Relaxed structures: WPtCu

Biaxial strain was applied to WPtCu in the (110) plane. Positive strain is tensile. Indices refer to the conventional cell of the ordered crystal (P4/nmm). The atoms and the rest of the lattice relaxed, so that the only stress is the imposed one.

WPtCu (P4/nmm), relaxed in AM05 (VASP):
{"group": "P4/nmm", "origin": 2, "cell": {"a": 2.737, "c": 11.17}, "sites": [["Cu", "2c", 0.25, 0.25, 0.5687], ["Pt", "2c", 0.25, 0.25, 0.2669], ["W", "2c", 0.25, 0.25, 0.9033]]}

WPtCu (P4/nmm), relaxed in r2SCAN-L (VASP):
{"group": "P4/nmm", "origin": 2, "cell": {"a": 2.77, "c": 11.328}, "sites": [["Cu", "2c", 0.25, 0.25, 0.5686], ["Pt", "2c", 0.25, 0.25, 0.2662], ["W", "2c", 0.25, 0.25, 0.904]]}

WPtCu (P4/nmm), relaxed in r2SCAN+D3(BJ)+SOC (our DFT code):
{"group": "P4/nmm", "origin": 2, "cell": {"a": 2.74, "c": 11.14}, "sites": [["Cu", "2c", 0.25, 0.25, 0.5673], ["Pt", "2c", 0.25, 0.25, 0.2688], ["W", "2c", 0.25, 0.25, 0.9028]]}

WPtCu (P4/nmm), relaxed in HSE06 (our DFT code):
{"group": "P4/nmm", "origin": 2, "cell": {"a": 2.749, "c": 11.317}, "sites": [["Cu", "2c", 0.25, 0.25, 0.5709], ["Pt", "2c", 0.25, 0.25, 0.2634], ["W", "2c", 0.25, 0.25, 0.904]]}

WPtCu (P4/nmm), relaxed in HISS+SOC (our DFT code):
{"group": "P4/nmm", "origin": 2, "cell": {"a": 2.739, "c": 11.292}, "sites": [["Cu", "2c", 0.25, 0.25, 0.5709], ["Pt", "2c", 0.25, 0.25, 0.2639], ["W", "2c", 0.25, 0.25, 0.904]]}

WPtCu (P4/nmm), relaxed in WC (SIESTA):
{"group": "P4/nmm", "origin": 2, "cell": {"a": 2.751, "c": 11.163}, "sites": [["Cu", "2c", 0.25, 0.25, 0.5675], ["Pt", "2c", 0.25, 0.25, 0.2685], ["W", "2c", 0.25, 0.25, 0.9028]]}

WPtCu (P4/nmm), -2% biaxial strain in the (110) plane, relaxed in r2SCAN (our DFT code):
{"group": "Cmme", "cell": {"a": 3.813, "b": 3.988, "c": 11.016}, "sites": [["Cu", "4g", 0, 0.25, 0.4335], ["Pt", "4g", 0, 0.25, 0.7303], ["W", "4g", 0, 0.25, 0.0977]]}

WPtCu (P4/nmm), -2% biaxial strain in the (110) plane, relaxed in PBEsol (our DFT code):
{"group": "Cmme", "cell": {"a": 3.799, "b": 3.97, "c": 10.956}, "sites": [["Cu", "4g", 0, 0.25, 0.4332], ["Pt", "4g", 0, 0.25, 0.7305], ["W", "4g", 0, 0.25, 0.0975]]}

WPtCu (P4/nmm), -2% biaxial strain in the (110) plane, relaxed in r2SCAN+D3(BJ)+SOC (our DFT code):
{"group": "Cmme", "cell": {"a": 3.798, "b": 3.97, "c": 10.916}, "sites": [["Cu", "4g", 0, 0.25, 0.4342], ["Pt", "4g", 0, 0.25, 0.7288], ["W", "4g", 0, 0.25, 0.098]]}

WPtCu (P4/nmm), -2% biaxial strain in the (110) plane, relaxed in HSE06 (our DFT code):
{"group": "Cmme", "cell": {"a": 3.81, "b": 3.972, "c": 11.091}, "sites": [["Cu", "4g", 0, 0.25, 0.4311], ["Pt", "4g", 0, 0.25, 0.7336], ["W", "4g", 0, 0.25, 0.0969]]}

WPtCu (P4/nmm), -2% biaxial strain in the (110) plane, relaxed in HISS+SOC (our DFT code):
{"group": "Cmme", "cell": {"a": 3.796, "b": 3.96, "c": 11.066}, "sites": [["Cu", "4g", 0, 0.25, 0.4311], ["Pt", "4g", 0, 0.25, 0.7331], ["W", "4g", 0, 0.25, 0.097]]}

WPtCu (P4/nmm), -1% biaxial strain in the (110) plane, relaxed in r2SCAN (our DFT code):
{"group": "Cmme", "cell": {"a": 3.852, "b": 3.938, "c": 11.128}, "sites": [["Cu", "4g", 0, 0.25, 0.4328], ["Pt", "4g", 0, 0.25, 0.7315], ["W", "4g", 0, 0.25, 0.0973]]}

WPtCu (P4/nmm), -1% biaxial strain in the (110) plane, relaxed in PBEsol (our DFT code):
{"group": "Cmme", "cell": {"a": 3.838, "b": 3.923, "c": 11.068}, "sites": [["Cu", "4g", 0, 0.25, 0.4325], ["Pt", "4g", 0, 0.25, 0.7317], ["W", "4g", 0, 0.25, 0.0972]]}

WPtCu (P4/nmm), -1% biaxial strain in the (110) plane, relaxed in r2SCAN+D3(BJ)+SOC (our DFT code):
{"group": "Cmme", "cell": {"a": 3.837, "b": 3.923, "c": 11.027}, "sites": [["Cu", "4g", 0, 0.25, 0.4335], ["Pt", "4g", 0, 0.25, 0.7299], ["W", "4g", 0, 0.25, 0.0977]]}

WPtCu (P4/nmm), -1% biaxial strain in the (110) plane, relaxed in HSE06 (our DFT code):
{"group": "Cmme", "cell": {"a": 3.848, "b": 3.928, "c": 11.204}, "sites": [["Cu", "4g", 0, 0.25, 0.4301], ["Pt", "4g", 0, 0.25, 0.7351], ["W", "4g", 0, 0.25, 0.0965]]}

WPtCu (P4/nmm), -1% biaxial strain in the (110) plane, relaxed in HISS+SOC (our DFT code):
{"group": "Cmme", "cell": {"a": 3.835, "b": 3.917, "c": 11.179}, "sites": [["Cu", "4g", 0, 0.25, 0.4301], ["Pt", "4g", 0, 0.25, 0.7346], ["W", "4g", 0, 0.25, 0.0966]]}

WPtCu (P4/nmm), +1% biaxial strain in the (110) plane, relaxed in r2SCAN (our DFT code):
{"group": "Cmme", "cell": {"a": 3.844, "b": 3.93, "c": 11.353}, "sites": [["Cu", "4g", 0, 0.25, 0.5688], ["Pt", "4g", 0, 0.25, 0.2659], ["W", "4g", 0, 0.25, 0.9036]]}

WPtCu (P4/nmm), +1% biaxial strain in the (110) plane, relaxed in PBEsol (our DFT code):
{"group": "Cmme", "cell": {"a": 3.831, "b": 3.915, "c": 11.292}, "sites": [["Cu", "4g", 0, 0.25, 0.569], ["Pt", "4g", 0, 0.25, 0.2658], ["W", "4g", 0, 0.25, 0.9037]]}

WPtCu (P4/nmm), +1% biaxial strain in the (110) plane, relaxed in r2SCAN+D3(BJ)+SOC (our DFT code):
{"group": "Cmme", "cell": {"a": 3.829, "b": 3.914, "c": 11.25}, "sites": [["Cu", "4g", 0, 0.25, 0.568], ["Pt", "4g", 0, 0.25, 0.2676], ["W", "4g", 0, 0.25, 0.9033]]}

WPtCu (P4/nmm), +1% biaxial strain in the (110) plane, relaxed in HSE06 (our DFT code):
{"group": "Cmme", "cell": {"a": 3.846, "b": 3.926, "c": 11.43}, "sites": [["Cu", "4g", 0, 0.25, 0.5719], ["Pt", "4g", 0, 0.25, 0.2619], ["W", "4g", 0, 0.25, 0.9045]]}

WPtCu (P4/nmm), +1% biaxial strain in the (110) plane, relaxed in HISS+SOC (our DFT code):
{"group": "Cmme", "cell": {"a": 3.832, "b": 3.912, "c": 11.405}, "sites": [["Cu", "4g", 0, 0.25, 0.572], ["Pt", "4g", 0, 0.25, 0.2624], ["W", "4g", 0, 0.25, 0.9045]]}

WPtCu (P4/nmm), +2% biaxial strain in the (110) plane, relaxed in r2SCAN (our DFT code):
{"group": "Cmme", "cell": {"a": 3.795, "b": 3.969, "c": 11.466}, "sites": [["Cu", "4g", 0, 0.25, 0.5695], ["Pt", "4g", 0, 0.25, 0.2648], ["W", "4g", 0, 0.25, 0.9042]]}

WPtCu (P4/nmm), +2% biaxial strain in the (110) plane, relaxed in PBEsol (our DFT code):
{"group": "Cmme", "cell": {"a": 3.784, "b": 3.954, "c": 11.403}, "sites": [["Cu", "4g", 0, 0.25, 0.5698], ["Pt", "4g", 0, 0.25, 0.2647], ["W", "4g", 0, 0.25, 0.9042]]}

WPtCu (P4/nmm), +2% biaxial strain in the (110) plane, relaxed in AM05 (VASP):
{"group": "Cmme", "cell": {"a": 3.779, "b": 3.948, "c": 11.394}, "sites": [["Cu", "4g", 0, 0.25, 0.5703], ["Pt", "4g", 0, 0.25, 0.2644], ["W", "4g", 0, 0.25, 0.9043]]}

WPtCu (P4/nmm), +2% biaxial strain in the (110) plane, relaxed in r2SCAN-L (VASP):
{"group": "Cmme", "cell": {"a": 3.822, "b": 3.996, "c": 11.555}, "sites": [["Cu", "4g", 0, 0.25, 0.57], ["Pt", "4g", 0, 0.25, 0.2637], ["W", "4g", 0, 0.25, 0.9051]]}

WPtCu (P4/nmm), +2% biaxial strain in the (110) plane, relaxed in r2SCAN+D3(BJ)+SOC (our DFT code):
{"group": "Cmme", "cell": {"a": 3.782, "b": 3.953, "c": 11.362}, "sites": [["Cu", "4g", 0, 0.25, 0.5688], ["Pt", "4g", 0, 0.25, 0.2664], ["W", "4g", 0, 0.25, 0.9039]]}

WPtCu (P4/nmm), +2% biaxial strain in the (110) plane, relaxed in HSE06 (our DFT code):
{"group": "Cmme", "cell": {"a": 3.804, "b": 3.965, "c": 11.543}, "sites": [["Cu", "4g", 0, 0.25, 0.5729], ["Pt", "4g", 0, 0.25, 0.2604], ["W", "4g", 0, 0.25, 0.9051]]}

WPtCu (P4/nmm), +2% biaxial strain in the (110) plane, relaxed in HISS+SOC (our DFT code):
{"group": "Cmme", "cell": {"a": 3.789, "b": 3.951, "c": 11.518}, "sites": [["Cu", "4g", 0, 0.25, 0.573], ["Pt", "4g", 0, 0.25, 0.261], ["W", "4g", 0, 0.25, 0.9051]]}

WPtCu (P4/nmm), +2% biaxial strain in the (110) plane, relaxed in WC (SIESTA):
{"group": "Cmme", "cell": {"a": 3.795, "b": 3.968, "c": 11.385}, "sites": [["Cu", "4g", 0, 0.25, 0.5688], ["Pt", "4g", 0, 0.25, 0.2663], ["W", "4g", 0, 0.25, 0.9038]]}

WPtCu (P4/nmm), +2% biaxial strain in the (110) plane, other dimensions held, relaxed in r2SCAN (our DFT code):
{"group": "Cmme", "cell": {"a": 3.891, "b": 3.969, "c": 11.466}, "sites": [["Cu", "4g", 0, 0.25, 0.57], ["Pt", "4g", 0, 0.25, 0.2635], ["W", "4g", 0, 0.25, 0.9041]]}

WPtCu (P4/nmm), +2% biaxial strain in the (110) plane, other dimensions held, relaxed in PBEsol (our DFT code):
{"group": "Cmme", "cell": {"a": 3.877, "b": 3.954, "c": 11.403}, "sites": [["Cu", "4g", 0, 0.25, 0.5702], ["Pt", "4g", 0, 0.25, 0.2635], ["W", "4g", 0, 0.25, 0.9041]]}

WPtCu (P4/nmm), +2% biaxial strain in the (110) plane, other dimensions held, relaxed in r2SCAN+D3(BJ)+SOC (our DFT code):
{"group": "Cmme", "cell": {"a": 3.876, "b": 3.953, "c": 11.362}, "sites": [["Cu", "4g", 0, 0.25, 0.5691], ["Pt", "4g", 0, 0.25, 0.2655], ["W", "4g", 0, 0.25, 0.9037]]}

WPtCu (P4/nmm), +2% biaxial strain in the (110) plane, other dimensions held, relaxed in HSE06 (our DFT code):
{"group": "Cmme", "cell": {"a": 3.887, "b": 3.965, "c": 11.543}, "sites": [["Cu", "4g", 0, 0.25, 0.5735], ["Pt", "4g", 0, 0.25, 0.2592], ["W", "4g", 0, 0.25, 0.9051]]}

WPtCu (P4/nmm), +2% biaxial strain in the (110) plane, other dimensions held, relaxed in HISS+SOC (our DFT code):
{"group": "Cmme", "cell": {"a": 3.874, "b": 3.951, "c": 11.518}, "sites": [["Cu", "4g", 0, 0.25, 0.5737], ["Pt", "4g", 0, 0.25, 0.2598], ["W", "4g", 0, 0.25, 0.9052]]}
